Relaxed structures: Sn3SiS8

In a sheet of Sn3SiS8, one Sn atom in 6 (site 2 of 2) was replaced by Sb or Bi. All runs used one cell of 24 atoms, in which the atoms and the in-plane lattice relaxed.

Sb substituting for Sn (site 2 of 2) in a sheet of Sn3SiS8, 1 in 6, relaxed in PBEsol (GPAW):
24
Lattice="-7.1311 -6.1558 0 7.1311 -6.1558 0 0 0 15.9958" pbc="T T F"
S 0 -11.35 6.517
S 0 -5.198 6.476
S -1.95 -8.295 6.577
S 1.95 -8.295 6.577
S -3.574 -4.949 6.583
S 3.574 -4.949 6.583
S -1.981 -2.124 6.582
S 1.981 -2.124 6.582
Si -3.552 -9.234 7.998
Sn 0 -9.234 7.998
Si 3.552 -9.234 7.998
Sn -1.823 -6.163 7.982
Sn 1.823 -6.163 7.982
Sn -5.308 -6.149 8.013
Sn 5.308 -6.149 8.013
Sb 0 -3.078 7.998
S -1.95 -10.172 9.418
S 1.95 -10.172 9.418
S -3.557 -7.362 9.413
S 3.557 -7.362 9.413
S -1.981 -4.031 9.413
S 1.981 -4.031 9.413
S 0 -7.117 9.478
S 0 -0.958 9.519

Bi substituting for Sn (site 2 of 2) in a sheet of Sn3SiS8, 1 in 6, relaxed in PBEsol (GPAW):
24
Lattice="-7.1716 -6.181 0 7.1716 -6.181 0 0 0 15.9958" pbc="T T F"
S 0 -11.388 6.519
S 0 -5.308 6.452
S -1.945 -8.34 6.581
S 1.945 -8.34 6.581
S -3.596 -4.967 6.583
S 3.596 -4.967 6.583
S -2.066 -2.099 6.563
S 2.066 -2.099 6.563
Si -3.557 -9.272 7.998
Sn 0 -9.272 7.998
Si 3.557 -9.272 7.998
Sn -5.332 -6.164 8.013
Sn -1.84 -6.198 7.982
Sn 1.84 -6.198 7.982
Sn 5.332 -6.164 8.013
Bi 0 -3.091 7.998
S -1.945 -10.203 9.415
S 1.945 -10.203 9.415
S -3.576 -7.395 9.413
S 3.576 -7.395 9.413
S -2.066 -4.082 9.433
S 2.066 -4.082 9.433
S 0 -7.155 9.477
S 0 -0.873 9.544
